Computed properties of CaPt4In2Sn (R-3m)

CaPt4In2Sn was built from CaPd4In2Sn (R-3m) by replacing Pd by Pt.

Method
PBEsol: plane-wave DFT, gave the structure
HSE06: hybrid DFT, relaxed for itself
PET-OMat-S: machine-learned potential, relaxed for itself

Computing times, on virtual CPUs of a shared AMD EPYC server
Method | k-points | One run
PBEsol | 8×8×8 | 64 s on 1 CPU
r2SCAN | 8×8×8 | 1.8 min on 1 CPU
HSE06 | 7×7×7 | 2 min on 8 CPUs
HSE03 | 7×7×7 | 1.9 min on 8 CPUs
PET-OMat-S | n/a | under 1 s on 1 CPU
One run is the wall time to compute the 8-atom cell from scratch, at fixed geometry with those k-points, plus any analysis of its bands, orbitals and charges, which differs between methods.

A machine-learned potential finds that this structure, once disturbed, distorts and gains at least 20 meV per atom. HSE06 tends to make a metal's bands too wide and its moments too large, so a GGA is often nearer to measurement. The density of states is a broadened average over interpolated bands, and can be 20% or more from the value at the Fermi level itself.

Structure
data_CaPt4In2Sn
_symmetry_space_group_name_H-M 'R-3m'
_symmetry_Int_Tables_number 166
_cell_length_a 4.691
_cell_length_b 4.691
_cell_length_c 23.01
_cell_angle_alpha 90
_cell_angle_beta 90
_cell_angle_gamma 120
loop_
_atom_site_label
_atom_site_fract_x
_atom_site_fract_y
_atom_site_fract_z
Ca1 0 0 0
Pt1 0 0 0.1336
Pt2 0 0 0.3864
In1 0 0 0.2577
Sn1 0 0 0.5

Properties
Formation energy (eV/atom): PBEsol gives −0.530, HSE06 gives −0.662, PET-OMat-S gives −0.538
Volume per atom (Å³): PBEsol gives 18.27, HSE06 gives 18.59, PET-OMat-S gives 19.67
Bulk modulus (GPa): PET-OMat-S gives 79
Density of states at E_F (states/eV per atom): PBEsol gives 0.38, HSE06 gives 0.30
Highest phonon at Γ (cm⁻¹): PBEsol gives 228, PET-OMat-S gives 196

It has no band gap in PBEsol. It has none in HSE06 or HSE03 either.

Stability
At 0 K, PBEsol finds no imaginary vibration at the zone centre, though PET-OMat-S finds it unstable, with imaginary vibration in a supercell of 64 atoms (down to 32i cm⁻¹).